Ta2V2Si4As3P (I4mm)

This crystal was modelled from TaVSi2As2 (P4mm) by replacing 25% of the As by P in an ordered pattern.

The geometry is from r2SCAN (500 eV cutoff) under symmetry constraints. Values from the hybrid HSE06 and PBEsol follow a separate relaxation.

Computing times, on virtual CPUs of a shared Intel Xeon server
Method | k-points | One run
r2SCAN | 7×7×7 | 3.7 min on 1 CPU
PBEsol | 7×7×7 | 2.5 min on 1 CPU
r2SCAN+SOC | 7×7×7 | 8.2 min on 2 CPUs
HSE06 | 7×7×7 | 4 min on 16 CPUs
PBEsol+DMFT (w2dynamics) | 8×8×8 | not given
One run is the wall time to compute the 12-atom cell from scratch, at fixed geometry with those k-points, plus any analysis of its bands, orbitals and charges, which differs between methods. DMFT's k-points and times are for primitive cells, which can have fewer atoms, and one run covers its bands and all the iterations of its loop.

The formation energy's elemental references include orthorhombic P. HSE06 tends to make a metal's bands too wide and its moments too large, so a GGA is often nearer to measurement. The density of states is a broadened average over interpolated bands, and can be 20% or more from the value at the Fermi level itself.

Formation energy (eV/atom): r2SCAN gives −0.503, HSE06 gives −0.577, PBEsol gives −0.563
Volume per atom (Å³): r2SCAN gives 14.94, HSE06 gives 14.71, PBEsol gives 14.67
Density of states within 0.4 eV of E_F (states/eV per atom): r2SCAN gives 0.24, HSE06 gives 0.17, PBEsol gives 0.28

It has no band gap in r2SCAN, and the states at the Fermi level are mainly V d and Ta d. It has none in HSE06 either. Dynamical mean-field theory (PBEsol+DMFT in w2dynamics; U = 4.9 eV and J = 0.64 eV on V d; a static U of 2 eV on As p and 2 eV on P p) describes the paramagnet at 600 K. Such results depend on U and J, and some true Mott insulators stay metals. The paramagnet is a Fermi liquid. It has a mass enhancement of 1.1 and no large unscreened d moment.

At 0 K, the machine-learned potential SevenNet-0 finds no imaginary vibration in a supercell of 48 atoms. Its r2SCAN energy of mixing from TaVSi2As2 and TaVSi2P2 in the P4mm structure is +16 meV/atom.

The crystal is tetragonal (I4mm). Its primitive cell in POSCAR format:
Ta2V2Si4As3P
1.0
0 4.8508 0
0 0 -4.8508
-7.6178 -2.4254 -2.4254
Si V P As Ta
4 2 1 3 2
Direct
0.1183 0.3815 0.7368
0.6185 0.8817 0.7368
0.6185 0.3815 0.7368
0.1183 0.8817 0.7368
0.2451 0.2549 0.4902
0.7451 0.7549 0.4902
0.184 0.816 0.3681
0.6834 0.3166 0.3667
0.0727 0.4273 0.1454
0.5727 0.9273 0.1454
0.0021 0.9979 0.0041
0.5006 0.4994 0.0011